Relaxed structures: MnB2

One point defect at a time was put into MnB2: B vacancy; Mn-on-B antisite; Mn vacancy. The perfect cell has 24 atoms. Its lattice was held, and the atoms relaxed.

MnB2 (P6/mmm), spin-polarized, relaxed in PBE (VASP):
{"group": "P6/mmm", "cell": {"a": 2.999, "c": 2.949}, "sites": [["B", "2d", "1/3", "2/3", 0.5], ["Mn", "1a", 0, 0, 0]]}

A neutral B vacancy in MnB2 (P6/mmm), 24-atom cell, spin-polarized, relaxed in PBE (VASP):
{"group": "P-6m2", "cell": {"a": 5.998, "c": 5.898}, "sites": [["B", "1a", 0, 0, 0], ["B", "1e", "2/3", "1/3", 0], ["B", "1f", "2/3", "1/3", 0.5], ["B", "3j", 0.0013, 0.5006, 0], ["B", "3j", 0.1659, 0.3319, 0], ["B", "3k", 0.0007, 0.5003, 0.5], ["B", "3k", 0.1626, 0.3252, 0.5], ["Mn", "2h", "1/3", "2/3", 0.253], ["Mn", "6n", 0.3348, 0.1674, 0.2536]]}

A neutral Mn-on-B antisite in MnB2 (P6/mmm), 24-atom cell, spin-polarized, relaxed in PBE (VASP):
{"group": "P3m1", "cell": {"a": 5.998, "c": 5.898}, "sites": [["B", "1b", "1/3", "2/3", 0.2231], ["B", "1b", "1/3", "2/3", 0.7456], ["B", "1c", "2/3", "1/3", 0.2798], ["B", "3d", 0.165, 0.3299, 0.2467], ["B", "3d", 0.1693, 0.3385, 0.7501], ["B", "3d", 0.3131, 0.1565, 0.7685], ["B", "3d", 0.3344, 0.1672, 0.2538], ["Mn", "1a", 0, 0, 0.0123], ["Mn", "1a", 0, 0, 0.5125], ["Mn", "1c", "2/3", "1/3", 0.6803], ["Mn", "3d", 0.002, 0.501, 0.0068], ["Mn", "3d", 0.0394, 0.5197, 0.4692]]}

A neutral Mn vacancy in MnB2 (P6/mmm), 24-atom cell, spin-polarized, relaxed in PBE (VASP):
{"group": "P6/mmm", "cell": {"a": 5.998, "c": 5.898}, "sites": [["B", "4h", "1/3", "2/3", 0.2526], ["B", "12o", 0.1654, 0.3308, 0.2427], ["Mn", "1b", 0, 0, 0.5], ["Mn", "3f", 0, 0.5, 0], ["Mn", "3g", 0, 0.5, 0.5]]}
